Cubic K4Br3Cl from first principles

K4Br3Cl was derived from CsCl (Pm-3m) by replacing 75% of the Cl by Br in an ordered pattern, then replacing Cs by K.

PBEsol: plane-wave DFT (our DFT code), gave the structure
HSE06@PBE: hybrid DFT (GPAW), at the PBEsol geometry
MACE-MPA-0: machine-learned potential, relaxed for itself
r2SCAN+D4: meta-GGA DFT (our DFT code), relaxed for itself

Computing times, on virtual CPUs of a shared Intel Xeon (Granite Rapids) server
Method | k-points | One run
PBEsol (our DFT code) | 5×5×5 | 17 s on 1 CPU
r2SCAN+D4 (our DFT code) | 5×5×5 | 11 s on 1 CPU
HSE06@PBE (GPAW) | 3×3×3 | not given
MACE-MPA-0 | n/a | under 1 s on 1 CPU
One run is the wall time to compute the 8-atom cell from scratch, at fixed geometry with those k-points, plus any analysis of its bands, orbitals and charges, which differs between methods.

The formation energy's elemental references include the Br2 molecule.

data_K4Br3Cl
_symmetry_space_group_name_H-M 'Im-3m'
_symmetry_Int_Tables_number 229
_cell_length_a 7.779
_cell_length_b 7.779
_cell_length_c 7.779
_cell_angle_alpha 90
_cell_angle_beta 90
_cell_angle_gamma 90
loop_
_atom_site_label
_atom_site_fract_x
_atom_site_fract_y
_atom_site_fract_z
Br1 0 0 0.5
Cl1 0 0 0
K1 0.25 0.25 0.25

Band gap (eV): PBEsol gives 4.15, HSE06@PBE gives 5.44, r2SCAN+D4 gives 5.01
Formation energy (eV/atom): PBEsol gives −1.834, MACE-MPA-0 gives −1.852, r2SCAN+D4 gives −2.097
Volume per atom (Å³): PBEsol gives 29.42, MACE-MPA-0 gives 31.85, r2SCAN+D4 gives 29.92
Mean static permittivity: PBEsol gives 10.6, r2SCAN+D4 gives 8.5
Bulk modulus (GPa): PBEsol gives 19, MACE-MPA-0 gives 13, r2SCAN+D4 gives 20
Harmonic-mean electron mass (m_e): PBEsol gives 0.338, r2SCAN+D4 gives 0.357

In PBEsol the gap is direct; the valence edge is mainly Br p; the conduction edge is mainly K s and Br s.

At 0 K, PBEsol finds no imaginary vibration at the zone centre, though MACE-MPA-0 finds it unstable, with imaginary vibration at the zone centre (down to 33i cm⁻¹).